Relaxed structures: HgZn2SeTe2

Biaxial strain was applied to HgZn2SeTe2 in the (0001) plane. Positive strain is tensile. Indices refer to the conventional cell of the ordered crystal (P3m1). The atoms and the rest of the lattice relaxed, so that the only stress is the imposed one.

HgZn2SeTe2 (P3m1), -1.2% biaxial strain in the (0001) plane, relaxed in PBEsol (VASP):
{"group": "P3m1", "cell": {"a": 4.24, "c": 10.681}, "sites": [["Hg", "1c", "2/3", "1/3", 0.1767], ["Se", "1a", 0, 0, 0.7483], ["Te", "1b", "1/3", "2/3", 0.058], ["Te", "1c", "2/3", "1/3", 0.4345], ["Zn", "1a", 0, 0, 0.5199], ["Zn", "1b", "1/3", "2/3", 0.8126]]}

HgZn2SeTe2 (P3m1), -2.4% biaxial strain in the (0001) plane, relaxed in PBEsol (VASP):
{"group": "P3m1", "cell": {"a": 4.189, "c": 10.777}, "sites": [["Hg", "1c", "2/3", "1/3", 0.1786], ["Se", "1a", 0, 0, 0.7471], ["Te", "1b", "1/3", "2/3", 0.0564], ["Te", "1c", "2/3", "1/3", 0.4334], ["Zn", "1a", 0, 0, 0.5211], ["Zn", "1b", "1/3", "2/3", 0.8133]]}

HgZn2SeTe2 (P3m1), -3.6% biaxial strain in the (0001) plane, relaxed in PBEsol (VASP):
{"group": "P3m1", "cell": {"a": 4.137, "c": 10.873}, "sites": [["Hg", "1c", "2/3", "1/3", 0.1805], ["Se", "1a", 0, 0, 0.7459], ["Te", "1b", "1/3", "2/3", 0.0548], ["Te", "1c", "2/3", "1/3", 0.4323], ["Zn", "1a", 0, 0, 0.5223], ["Zn", "1b", "1/3", "2/3", 0.8142]]}

HgZn2SeTe2 (P3m1), -3.6% biaxial strain in the (0001) plane, other dimensions held, relaxed in PBEsol (VASP):
{"group": "P3m1", "cell": {"a": 4.137, "c": 10.588}, "sites": [["Hg", "1c", "2/3", "1/3", 0.1792], ["Se", "1a", 0, 0, 0.7482], ["Te", "1b", "1/3", "2/3", 0.0553], ["Te", "1c", "2/3", "1/3", 0.4343], ["Zn", "1a", 0, 0, 0.5213], ["Zn", "1b", "1/3", "2/3", 0.8118]]}
